BaZn2Ge2O7 (Cmcm)

BaZn2Ge2O7 was modelled from BaZn2Si2O7 (Cmc21) by replacing Si by Ge.

How was it computed?
r2SCAN: meta-GGA DFT (VASP), gave the structure
HSE06: hybrid DFT (VASP), at the r2SCAN geometry
PBEsol: plane-wave DFT (Quantum ESPRESSO), relaxed for itself

Computing times, on virtual CPUs of a shared Intel Xeon server
Method | k-points | One run
r2SCAN (VASP) | 3×3×3 | not given
r2SCAN (GPAW) | 3×3×3 | 35 min on 8 CPUs
PBEsol (Quantum ESPRESSO) | 3×3×3 | not given
HSE06 (VASP) | 2×2×2 | not given
One run is the wall time to compute the 24-atom cell from scratch, at fixed geometry with those k-points, plus any analysis of its bands, orbitals and charges, which differs between methods.

Where are the atoms?
Orthorhombic, Cmcm (No. 63), with a = 13.269 Å, b = 8.201 Å, c = 6.695 Å
O 4c (0, 0.605, 1/4), 16h (0.3685, 0.312, 0.029), 8g (0.2993, 0.028, 1/4)
Ge 8g (0.3776, 0.203, 1/4)
Zn 8e (0.2200, 0, 0)
Ba 4c (0, 0.274, 1/4)

Ba has 5 O at 2.65 to 2.71 Å; Zn has 4 O at 1.95 to 1.99 Å; Ge has 4 O at 1.73 to 1.81 Å.

What does the calculation predict?
Property | r2SCAN | HSE06 | PBEsol
Band gap (eV) | 3.32 | 4.62 | 2.77
Formation energy (eV/atom) | −2.093 | n/a | −1.929
Volume per atom (Å³) | 15.18 | n/a | 15.09
Harmonic-mean electron mass (m_e) | 0.377 | n/a | n/a
Harmonic-mean hole mass (m_e) | 2.89 | n/a | n/a

In r2SCAN the gap is indirect; the valence edge is mainly O p and Zn d; the conduction edge is mainly O s and Zn s. TASK in the program GPAW has no result, as it didn't converge within the allowed steps. The force field rigid-ion Morse has no result, as it relaxes the crystal to another structure.

What is known of its stability?
At 0 K, the machine-learned potential MACE-MPA-0 finds no imaginary vibration in a supercell of 48 atoms.